Relaxed structures: FeGa3

The amount of Au in FeGa3 was varied, by putting it in place of one Ga atom (2-fold site) in cells of 32 and 16 atoms. In each cell the atoms and the lattice relaxed.

FeGa3 (P42/mnm), relaxed in r2SCANh:
{"group": "P4_2/mnm", "cell": {"a": 6.166, "c": 6.46}, "sites": [["Fe", "4f", 0.157, 0.157, 0], ["Ga", "4c", 0, 0.5, 0], ["Ga", "8j", 0.1548, 0.8452, 0.2365]]}

Au substituting for Ga (2-fold site) in FeGa3 (P42/mnm), 4.17% Au, spin-polarized, relaxed in r2SCAN (doubtful):
{"group": "C2/m", "cell": {"a": 12.419, "b": 12.999, "c": 8.693, "beta": 133.98}, "sites": [["Au", "2d", 0, 0.5, 0.5], ["Fe", "4i", 0.2336, 0, 0.125], ["Fe", "4i", 0.2474, 0, 0.8441], ["Fe", "8j", 0.095, 0.2523, 0.3449], ["Ga", "2a", 0, 0, 0], ["Ga", "2b", 0, 0.5, 0], ["Ga", "2c", 0, 0, 0.5], ["Ga", "4g", 0, 0.2524, 0], ["Ga", "4h", 0, 0.2551, 0.5], ["Ga", "8j", 0.0923, 0.1248, 0.8393], ["Ga", "8j", 0.0927, 0.3824, 0.8371], ["Ga", "8j", 0.2477, 0.1323, 0.6531], ["Ga", "8j", 0.2485, 0.1318, 0.3367]]}

Au substituting for Ga (2-fold site) in FeGa3 (P42/mnm), 4.17% Au, spin-polarized, relaxed in PBEsol:
{"group": "C2/m", "cell": {"a": 12.364, "b": 12.83, "c": 8.697, "beta": 134.08}, "sites": [["Au", "2d", 0, 0.5, 0.5], ["Fe", "4i", 0.2341, 0, 0.1263], ["Fe", "4i", 0.2488, 0, 0.8453], ["Fe", "8j", 0.0981, 0.2513, 0.3479], ["Ga", "2a", 0, 0, 0], ["Ga", "2b", 0, 0.5, 0], ["Ga", "2c", 0, 0, 0.5], ["Ga", "4g", 0, 0.2529, 0], ["Ga", "4h", 0, 0.253, 0.5], ["Ga", "8j", 0.0913, 0.1232, 0.8388], ["Ga", "8j", 0.0921, 0.3825, 0.836], ["Ga", "8j", 0.2483, 0.1312, 0.6544], ["Ga", "8j", 0.25, 0.3701, 0.6625]]}

Au substituting for Ga (2-fold site) in FeGa3 (P42/mnm), 8.33% Au, spin-polarized, relaxed in r2SCAN (doubtful):
{"group": "P2/m", "cell": {"a": 6.225, "b": 6.482, "c": 6.332, "beta": 92.44}, "sites": [["Au", "1c", 0, 0, 0.5], ["Fe", "2m", 0.1519, 0, 0.1215], ["Fe", "2n", 0.3471, 0.5, 0.6529], ["Ga", "1d", 0.5, 0, 0], ["Ga", "1e", 0.5, 0.5, 0], ["Ga", "1f", 0, 0.5, 0.5], ["Ga", "4o", 0.1567, 0.2407, 0.828], ["Ga", "4o", 0.3387, 0.2631, 0.3409]]}

Au substituting for Ga (2-fold site) in FeGa3 (P42/mnm), 8.33% Au, spin-polarized, relaxed in PBEsol:
{"group": "P2/m", "cell": {"a": 6.181, "b": 6.418, "c": 6.302, "beta": 92.38}, "sites": [["Au", "1c", 0, 0, 0.5], ["Fe", "2m", 0.1516, 0, 0.1224], ["Fe", "2n", 0.3498, 0.5, 0.6508], ["Ga", "1d", 0.5, 0, 0], ["Ga", "1e", 0.5, 0.5, 0], ["Ga", "1f", 0, 0.5, 0.5], ["Ga", "4o", 0.1555, 0.242, 0.8284], ["Ga", "4o", 0.3376, 0.2598, 0.3396]]}
